Computed properties of YSc2In3S6 (C2/m)

This crystal was built from YSc2In3Te6 (C2/m) by replacing Te by S.

Structure relaxed by r2SCAN in our DFT code. Also run on that structure: the hybrid HSE06 (VASP). Relaxed separately: PBEsol (our DFT code).

Computing times, on virtual CPUs of a shared AMD EPYC server
Method | k-points | One run
r2SCAN (our DFT code) | 4×4×3 | 37 s on 1 CPU
r2SCAN (GPAW) | 4×4×3 | not given
PBEsol (our DFT code) | 4×4×3 | 19 s on 1 CPU
r2SCAN+rVV10 (our DFT code) | 4×4×3 | 23 s on 1 CPU
TASK (VASP) | 4×4×3 | not given
Hartree-Fock (VASP) | 2×2×2 | not given
HSE06 (VASP) | 2×2×2 | not given
One run is the wall time to compute the 12-atom cell from scratch, at fixed geometry with those k-points, plus any analysis of its bands, orbitals and charges, which differs between methods.

The formation energy's elemental references include the S8 molecule.

The crystal is monoclinic (C2/m). Its primitive cell in extended XYZ format, in Å:
12
Lattice="3.321 -5.7449 0.0011 3.321 5.7449 0.0011 -2.209 0 7.4449" pbc="T T T"
Sc 3.321 -1.913 0.001
Sc 3.321 1.913 0.001
Y 0 0 0
In 2.216 0 3.724
In 2.216 -3.859 3.724
In 2.216 3.859 3.724
S 0.097 0 6.008
S 4.336 0 1.439
S 1.153 1.996 1.467
S 3.28 -1.996 5.98
S 3.28 1.996 5.98
S 1.153 -1.996 1.467

At 0 K, r2SCAN finds it unstable, with imaginary vibration at the zone centre (down to 34i cm⁻¹).

Property | r2SCAN | HSE06 | PBEsol
Band gap (eV) | 0.84 | 1.09 | 0.45
Formation energy (eV/atom) | −1.564 | n/a | −1.378
Volume per atom (Å³) | 23.68 | n/a | 22.53
Bulk modulus (GPa) | n/a | n/a | 52
Harmonic-mean hole mass (m_e) | 0.30 | n/a | 0.26
Shear modulus (GPa) | n/a | n/a | 30

In r2SCAN the gap is indirect; the valence edge is mainly S p and In s. Hartree-Fock typically makes a semiconductor's gap 5.9 eV too wide. Hartree-Fock in the program VASP disagrees on the band gap, giving 5.71 eV. TASK in the program VASP disagrees on the band gap, giving 1.40 eV.